Relaxed structures: Ga2AlAs2Sb

A uniaxial stress strained Ga2AlAs2Sb along [100]. Positive strain is tensile. Indices refer to the conventional cell of the ordered crystal (Imm2). On the tetragonal axes of the simpler crystal in which Al and Ga aren't told apart, [100] is of the type <100>. The atoms and the rest of the lattice relaxed, so that the only stress is the imposed one.

Ga2AlAs2Sb (Imm2), +0.75% uniaxial strain along [100], relaxed in r2SCAN (VASP):
{"group": "Imm2", "cell": {"a": 4.131, "b": 4.158, "c": 17.425}, "sites": [["Al", "2a", 0, 0, 0.0089], ["As", "2b", 0, 0.5, 0.0873], ["As", "2b", 0, 0.5, 0.7457], ["Ga", "2a", 0, 0, 0.3251], ["Ga", "2a", 0, 0, 0.6671], ["Sb", "2b", 0, 0.5, 0.4159]]}

Ga2AlAs2Sb (Imm2), +0.75% uniaxial strain along [100], relaxed in PBEsol (GPAW):
{"group": "Imm2", "cell": {"a": 4.135, "b": 4.163, "c": 17.408}, "sites": [["Al", "2a", 0, 0, 0.0085], ["As", "2b", 0, 0.5, 0.0869], ["As", "2b", 0, 0.5, 0.7459], ["Ga", "2a", 0, 0, 0.3257], ["Ga", "2a", 0, 0, 0.667], ["Sb", "2b", 0, 0.5, 0.4161]]}

Ga2AlAs2Sb (Imm2), +1.5% uniaxial strain along [100], relaxed in r2SCAN (VASP):
{"group": "Imm2", "cell": {"a": 4.13, "b": 4.189, "c": 17.366}, "sites": [["Al", "2a", 0, 0, 0.0091], ["As", "2b", 0, 0.5, 0.0871], ["As", "2b", 0, 0.5, 0.7455], ["Ga", "2a", 0, 0, 0.3253], ["Ga", "2a", 0, 0, 0.6672], ["Sb", "2b", 0, 0.5, 0.4158]]}

Ga2AlAs2Sb (Imm2), +1.5% uniaxial strain along [100], relaxed in PBEsol (GPAW):
{"group": "Imm2", "cell": {"a": 4.134, "b": 4.194, "c": 17.345}, "sites": [["Al", "2a", 0, 0, 0.0087], ["As", "2b", 0, 0.5, 0.0867], ["As", "2b", 0, 0.5, 0.7457], ["Ga", "2a", 0, 0, 0.3259], ["Ga", "2a", 0, 0, 0.6672], ["Sb", "2b", 0, 0.5, 0.4159]]}

Ga2AlAs2Sb (Imm2), +2.25% uniaxial strain along [100], relaxed in r2SCAN (VASP):
{"group": "Imm2", "cell": {"a": 4.13, "b": 4.22, "c": 17.307}, "sites": [["Al", "2a", 0, 0, 0.0093], ["As", "2b", 0, 0.5, 0.0869], ["As", "2b", 0, 0.5, 0.7453], ["Ga", "2a", 0, 0, 0.3255], ["Ga", "2a", 0, 0, 0.6674], ["Sb", "2b", 0, 0.5, 0.4156]]}

Ga2AlAs2Sb (Imm2), +2.25% uniaxial strain along [100], relaxed in PBEsol (GPAW):
{"group": "Imm2", "cell": {"a": 4.133, "b": 4.225, "c": 17.28}, "sites": [["Al", "2a", 0, 0, 0.0089], ["As", "2b", 0, 0.5, 0.0865], ["As", "2b", 0, 0.5, 0.7455], ["Ga", "2a", 0, 0, 0.326], ["Ga", "2a", 0, 0, 0.6673], ["Sb", "2b", 0, 0.5, 0.4157]]}

Ga2AlAs2Sb (Imm2), +2.25% uniaxial strain along [100], other dimensions held, relaxed in r2SCAN (VASP):
{"group": "Imm2", "cell": {"a": 4.131, "b": 4.22, "c": 17.481}, "sites": [["Al", "2a", 0, 0, 0.0092], ["As", "2b", 0, 0.5, 0.0868], ["As", "2b", 0, 0.5, 0.7454], ["Ga", "2a", 0, 0, 0.3256], ["Ga", "2a", 0, 0, 0.6673], ["Sb", "2b", 0, 0.5, 0.4156]]}

Ga2AlAs2Sb (Imm2), +2.25% uniaxial strain along [100], other dimensions held, relaxed in PBEsol (GPAW):
{"group": "Imm2", "cell": {"a": 4.136, "b": 4.225, "c": 17.475}, "sites": [["Al", "2a", 0, 0, 0.0088], ["As", "2b", 0, 0.5, 0.0865], ["As", "2b", 0, 0.5, 0.7456], ["Ga", "2a", 0, 0, 0.3261], ["Ga", "2a", 0, 0, 0.6673], ["Sb", "2b", 0, 0.5, 0.4157]]}
